Relaxed structures: NiFe

Films of NiFe with (100) faces were cut to different thicknesses. Each has the bulk's composition, and bare surfaces. Indices refer to the conventional cell of the ordered crystal (C2). On the cubic axes of the simpler crystal in which Fe and Ni aren't told apart, (100) is of the type {111}. The in-plane lattice was held at the bulk's, and all atoms relaxed.

The (100) surface of NiFe (C2), 4.0 Å film, spin-polarized, relaxed in PBEsol:
12
Lattice="4.2959 0 0 0 7.4991 0 0 0 15.0156" pbc="T T F"
Fe 2.927 0.086 6.41
Ni 0.773 1.214 6.54
Ni 0.771 6.23 6.523
Ni 2.909 2.534 6.561
Fe 0.728 3.664 6.563
Fe 2.902 5.019 6.568
Fe 3.643 1.269 8.448
Ni 1.478 2.481 8.492
Ni 1.475 4.964 8.475
Ni 3.636 6.284 8.454
Fe 1.521 7.414 8.453
Fe 3.618 3.835 8.606

The (100) surface of NiFe (C2), 6.0 Å film, spin-polarized, relaxed in PBEsol:
18
Lattice="4.2959 0 0 0 7.4991 0 0 0 17.0311" pbc="T T F"
Fe 2.91 0.068 6.453
Fe 0.756 3.677 6.531
Fe 2.894 5.043 6.506
Ni 0.757 6.222 6.534
Ni 0.759 1.211 6.551
Ni 2.91 2.519 6.552
Fe 3.647 1.276 8.516
Ni 1.499 2.496 8.516
Fe 3.647 3.8 8.516
Ni 1.499 4.985 8.516
Ni 3.647 6.258 8.516
Fe 1.499 7.446 8.516
Ni 2.239 1.211 10.48
Ni 0.089 2.519 10.479
Fe 2.243 3.677 10.5
Fe 0.104 5.043 10.525
Ni 2.241 6.222 10.497
Fe 0.088 0.068 10.578

The (100) surface of NiFe (C2), 8.1 Å film, spin-polarized, relaxed in PBEsol:
24
Lattice="4.2959 0 0 0 7.4991 0 0 0 19.0467" pbc="T T F"
Fe 2.914 0.066 6.435
Fe 0.751 3.677 6.54
Fe 2.901 5.039 6.523
Ni 0.767 6.222 6.539
Ni 0.759 1.212 6.551
Ni 2.901 2.519 6.552
Fe 3.64 1.278 8.492
Ni 1.474 2.492 8.519
Fe 3.624 3.791 8.517
Ni 1.484 4.986 8.512
Ni 3.649 6.261 8.513
Fe 1.52 7.453 8.496
Fe 0.124 0.041 10.529
Ni 2.264 1.236 10.535
Ni 0.099 2.512 10.534
Ni 2.274 6.241 10.528
Fe 2.228 3.703 10.551
Fe 0.108 5.027 10.555
Fe 0.847 1.289 12.524
Ni 2.981 2.473 12.508
Ni 2.989 4.961 12.496
Ni 0.847 6.268 12.495
Fe 2.997 7.427 12.506
Fe 0.834 3.815 12.612
